Relaxed structures: Cs2Cd2SnTe4

In Cs2Cd2SnTe4, every Cs atom was replaced by K or Rb. Each began in the structure of Cs2Cd2SnTe4, and the atoms and the lattice relaxed within its symmetry.

Cs2Cd2SnTe4 (C2/m), relaxed in r2SCAN+SOC (our DFT code):
{"group": "C2/m", "cell": {"a": 17.409, "b": 4.714, "c": 9.007, "beta": 108.59}, "sites": [["Cd", "4i", 0.1688, 0.5, 0.9745], ["Cs", "4i", 0.1283, 0, 0.5545], ["Sn", "2a", 0, 0, 0], ["Te", "4i", 0.0135, 0.5, 0.7617], ["Te", "4i", 0.2002, 0, 0.1721]]}

Cs2Cd2SnTe4 (C2/m), relaxed in LDA (CP2K):
{"group": "C2/m", "cell": {"a": 16.959, "b": 4.612, "c": 8.695, "beta": 108.61}, "sites": [["Cd", "4i", 0.1693, 0.5, 0.9725], ["Cs", "4i", 0.1298, 0, 0.5634], ["Sn", "2a", 0, 0, 0], ["Te", "4i", 0.0106, 0.5, 0.7556], ["Te", "4i", 0.1987, 0, 0.178]]}

K2Cd2SnTe4 (C2/m), relaxed in PBEsol (our DFT code):
{"group": "C2/m", "cell": {"a": 16.769, "b": 4.554, "c": 8.438, "beta": 109.46}, "sites": [["Cd", "4i", 0.1705, 0.5, 0.9789], ["K", "4i", 0.1248, 0, 0.5584], ["Sn", "2a", 0, 0, 0], ["Te", "4i", 0.0111, 0.5, 0.7433], ["Te", "4i", 0.2038, 0, 0.1963]]}

K2Cd2SnTe4 (C2/m), relaxed in r2SCAN+SOC (our DFT code):
{"group": "C2/m", "cell": {"a": 17.091, "b": 4.609, "c": 8.585, "beta": 109.98}, "sites": [["Cd", "4i", 0.1707, 0.5, 0.9804], ["K", "4i", 0.1239, 0, 0.5532], ["Sn", "2a", 0, 0, 0], ["Te", "4i", 0.0125, 0.5, 0.7464], ["Te", "4i", 0.2059, 0, 0.1957]]}

K2Cd2SnTe4 (C2/m), relaxed in LDA (CP2K):
{"group": "C2/m", "cell": {"a": 16.637, "b": 4.502, "c": 8.322, "beta": 110.25}, "sites": [["Cd", "4i", 0.1726, 0.5, 0.9803], ["K", "4i", 0.1245, 0, 0.5615], ["Sn", "2a", 0, 0, 0], ["Te", "4i", 0.0105, 0.5, 0.7409], ["Te", "4i", 0.2049, 0, 0.2043]]}

Rb2Cd2SnTe4 (C2/m), relaxed in PBEsol (our DFT code):
{"group": "C2/m", "cell": {"a": 16.909, "b": 4.6, "c": 8.603, "beta": 108.97}, "sites": [["Cd", "4i", 0.1694, 0.5, 0.976], ["Rb", "4i", 0.127, 0, 0.5588], ["Sn", "2a", 0, 0, 0], ["Te", "4i", 0.0111, 0.5, 0.7497], ["Te", "4i", 0.2016, 0, 0.1859]]}

Rb2Cd2SnTe4 (C2/m), relaxed in r2SCAN+SOC (our DFT code):
{"group": "C2/m", "cell": {"a": 17.248, "b": 4.661, "c": 8.753, "beta": 109.3}, "sites": [["Cd", "4i", 0.1697, 0.5, 0.9775], ["Rb", "4i", 0.1262, 0, 0.554], ["Sn", "2a", 0, 0, 0], ["Te", "4i", 0.0131, 0.5, 0.753], ["Te", "4i", 0.2032, 0, 0.1849]]}

Rb2Cd2SnTe4 (C2/m), relaxed in LDA (CP2K):
{"group": "C2/m", "cell": {"a": 16.793, "b": 4.551, "c": 8.482, "beta": 109.41}, "sites": [["Cd", "4i", 0.171, 0.5, 0.9764], ["Rb", "4i", 0.1272, 0, 0.5614], ["Sn", "2a", 0, 0, 0], ["Te", "4i", 0.0109, 0.5, 0.7474], ["Te", "4i", 0.2019, 0, 0.1919]]}

Rb2Cd2SnTe4 (C2/m), held on the lattice of Cs2Cd2SnTe4, relaxed in r2SCAN (our DFT code):
{"group": "C2/m", "cell": {"a": 17.407, "b": 4.715, "c": 9.008, "beta": 108.58}, "sites": [["Cd", "4i", 0.1695, 0.5, 0.9771], ["Rb", "4i", 0.125, 0, 0.5531], ["Sn", "2a", 0, 0, 0], ["Te", "4i", 0.015, 0.5, 0.7591], ["Te", "4i", 0.2018, 0, 0.1772]]}

Rb2Cd2SnTe4 (C2/m), held on the lattice of Cs2Cd2SnTe4, relaxed in PBEsol (our DFT code):
{"group": "C2/m", "cell": {"a": 17.036, "b": 4.646, "c": 8.825, "beta": 108.45}, "sites": [["Cd", "4i", 0.1693, 0.5, 0.9759], ["Rb", "4i", 0.126, 0, 0.558], ["Sn", "2a", 0, 0, 0], ["Te", "4i", 0.0126, 0.5, 0.7553], ["Te", "4i", 0.2006, 0, 0.1794]]}

Rb2Cd2SnTe4 (C2/m), held on the lattice of Cs2Cd2SnTe4, relaxed in r2SCAN+SOC (our DFT code):
{"group": "C2/m", "cell": {"a": 17.408, "b": 4.715, "c": 9.006, "beta": 108.59}, "sites": [["Cd", "4i", 0.1695, 0.5, 0.9771], ["Rb", "4i", 0.1251, 0, 0.5532], ["Sn", "2a", 0, 0, 0], ["Te", "4i", 0.015, 0.5, 0.7589], ["Te", "4i", 0.2019, 0, 0.1774]]}

Rb2Cd2SnTe4 (C2/m), held on the lattice of Cs2Cd2SnTe4, relaxed in LDA (CP2K):
{"group": "C2/m", "cell": {"a": 16.959, "b": 4.612, "c": 8.695, "beta": 108.6}, "sites": [["Cd", "4i", 0.1705, 0.5, 0.976], ["Rb", "4i", 0.1264, 0, 0.5603], ["Sn", "2a", 0, 0, 0], ["Te", "4i", 0.0128, 0.5, 0.753], ["Te", "4i", 0.2006, 0, 0.1841]]}
